Relaxed structures: PbZnSSe

Films of PbZnSSe with (11-20) faces were cut to different thicknesses. Each has the bulk's composition, and bare surfaces. Indices refer to the conventional cell of the ordered crystal (P3m1). The in-plane lattice was held at the bulk's, and all atoms relaxed.

PbZnSSe (P3m1), relaxed in LDA (VASP) (doubtful: the cell's symmetry or starting geometry may have kept it from a lower structure):
{"group": "P3m1", "cell": {"a": 3.83, "c": 6.771}, "sites": [["Pb", "1b", "1/3", "2/3", 0.5429], ["S", "1a", 0, 0, 0.2163], ["Se", "1c", "2/3", "1/3", 0.8184], ["Zn", "1b", "1/3", "2/3", 0.064]]}

The (11-20) surface of PbZnSSe (P3m1), 3.9 Å film, relaxed in LDA (VASP) (doubtful: the cells may differ in a second way, such as a distortion that only some of them made, so their differences needn't come from the stated change):
8
Lattice="6.7691 0 0 0 6.635 0 0 0 14.9645" pbc="T T F"
Se 1.695 4.971 6.284
Pb 3.008 0.89 6.385
S 4.972 3.348 6.9
Zn 6.289 5.166 7.085
Zn 6.289 1.849 7.88
S 4.972 0.031 8.064
Pb 3.008 4.207 8.58
Se 1.695 1.654 8.68

The (11-20) surface of PbZnSSe (P3m1), 5.9 Å film, relaxed in LDA (VASP) (doubtful: the cells may differ in a second way, such as a distortion that only some of them made, so their differences needn't come from the stated change):
12
Lattice="6.7691 0 0 0 6.635 0 0 0 16.9291" pbc="T T F"
Se 1.031 6.304 5.925
Pb 3.773 0.633 6.313
S 5.646 3.005 6.486
Zn 0.538 1.668 6.927
Se 2.451 2.298 8.465
Zn 4.882 3.632 8.465
Pb 1.09 4.96 8.465
S 3.958 5.699 8.465
Zn 0.538 1.668 10.002
S 5.646 3.005 10.443
Pb 3.773 0.633 10.616
Se 1.031 6.304 11.004

The (11-20) surface of PbZnSSe (P3m1), 7.9 Å film, relaxed in LDA (VASP) (doubtful: the cells may differ in a second way, such as a distortion that only some of them made, so their differences needn't come from the stated change):
16
Lattice="6.7691 0 0 0 6.635 0 0 0 18.8936" pbc="T T F"
S 5.434 2.851 6.421
Se 0.601 5.655 6.443
Pb 3.652 0.989 6.74
Zn 6.649 1.124 7.391
Pb 2.78 4.712 7.927
Zn 5.879 4.526 8.021
Se 1.782 2.18 8.457
S 5.151 0.078 8.904
S 5.151 3.396 9.99
Se 1.782 5.498 10.437
Zn 5.879 1.208 10.873
Pb 2.78 1.395 10.967
Zn 6.649 4.442 11.503
Pb 3.652 4.307 12.153
Se 0.601 2.338 12.45
S 5.434 6.169 12.473
